Computed properties of In2AgCuCl8 (P-4)

This crystal was built from Sc2AgCuCl8 (P-4; itself made from CuAlCl4 by substitution) by replacing Sc by In.

How was it computed?
PBEsol: plane-wave DFT (Quantum ESPRESSO), gave the structure
HSEsol: hybrid DFT (VASP), at the PBEsol geometry
SevenNet-l3i5: machine-learned potential, relaxed for itself
SCAN: meta-GGA DFT (VASP), at the PBEsol geometry

Computing times, on virtual CPUs of a shared server
Method | k-points | One run
PBEsol (Quantum ESPRESSO) | 5×5×3 | 2.5 min on 8 CPUs
SCAN (VASP) | 5×5×3 | not given
HSEsol (VASP) | 3×3×2 | not given
SevenNet-l3i5 | n/a | under 1 s on 1 CPU
One run is the wall time to compute the 12-atom cell from scratch, at fixed geometry with those k-points, plus any analysis of its bands, orbitals and charges, which differs between methods.

Where are the atoms?
The crystal is tetragonal (P-4). Its primitive cell in POSCAR format:
In2AgCuCl8
1.0
0 -3.9159 3.9159
0 3.9159 3.9159
-10.9505 0 0
Cl In Cu Ag
8 2 1 1
Direct
0.2669 0.2626 0.8662
0.7331 0.7374 0.8662
0.2417 0.2427 0.3842
0.2427 0.7583 0.6158
0.7573 0.2417 0.6158
0.2626 0.7331 0.1338
0.7374 0.2669 0.1338
0.7583 0.7573 0.3842
0 0.5 0.2591
0.5 0 0.7409
0 0 0.5
0 0 0

In has 4 Cl at 2.38 to 2.39 Å; Cu has 4 Cl at 2.28 Å; Ag has 4 Cl at 2.54 Å.

What does the calculation predict?
Property | Method and value
Band gap (eV) | PBEsol gives 1.26, HSEsol gives 2.93, SCAN gives 1.52
Formation energy (eV/atom) | PBEsol gives −0.883, SevenNet-l3i5 gives −0.897
Volume per atom (Å³) | PBEsol gives 27.99, SevenNet-l3i5 gives 32.43
Bulk modulus (GPa) | SevenNet-l3i5 gives 6

In PBEsol the gap is nearly direct; the valence edge is mainly Cu d; the conduction edge is mainly In s and Cl p.

What is known of its stability?
At 0 K, SevenNet-l3i5 finds no imaginary vibration in a supercell of 48 atoms.